Computed properties of Zr3Cu3SiGe2 (P-62m)

This crystal was built from Sc3Cu3SiGe2 (P-62m) by replacing Sc by Zr.

Method
Structure relaxed by r2SCAN in a DFT program. Relaxed separately: the hybrid HSE06 and PBEsol.

Computing times, on virtual CPUs of a shared AMD EPYC server
Method | k-points | One run
r2SCAN | 5×5×8 | 41 s on 1 CPU
PBEsol | 5×5×8 | 30 s on 1 CPU
r2SCAN+D3(BJ) | 5×5×8 | 28 s on 1 CPU
HSE06 | 5×5×8 | 58 s on 6 CPUs
One run is the wall time to compute the 9-atom cell from scratch, at fixed geometry with those k-points, plus any analysis of its bands, orbitals and charges, which differs between methods.

The resistivity is only the part that phonons cause in a perfect, ordered crystal, by the Boltzmann equation with harmonic phonons and no thermal expansion. In tests, half of 74 compounds measured 1.1 to 2 times r2SCAN's value, or 1.2 to 2.1 times PBEsol's, in part from their defects. A quarter measured more, carbides often several times as much, and a few about a third less than was computed. With a mean free path under about 3 nm a real metal's resistivity begins to saturate. That is left out, and may be why PBEsol puts titanium's and vanadium's about 25% high. Vanadium's is 60% high in r2SCAN, which makes its coupling too strong. The mean over directions is the inverse of the mean conductivity, and is near a polycrystal's value. HSE06 tends to make a metal's bands too wide and its moments too large, so a GGA is often nearer to measurement.

Structure
Hexagonal, P-62m (No. 189), with a = 6.526 Å, c = 3.896 Å
Si 1a (0, 0, 0)
Zr 3f (0, 0.4154, 0)
Cu 3g (0, 0.7661, 1/2)
Ge 2d (1/3, 2/3, 1/2)

Properties
Formation energy (eV/atom): r2SCAN gives −0.596, HSE06 gives −0.613, PBEsol gives −0.628
Volume per atom (Å³): r2SCAN gives 15.97, HSE06 gives 16.05, PBEsol gives 15.61
Resistivity from phonons at 300 K (mean over directions), in μΩ cm: r2SCAN gives 111.2, PBEsol gives 81.9
Bulk modulus (GPa): PBEsol gives 148

It has no band gap in r2SCAN, and the states at the Fermi level are mainly Zr d. It has none in HSE06 either.

Stability
At 0 K, r2SCAN finds no imaginary vibration in a supercell of 108 atoms.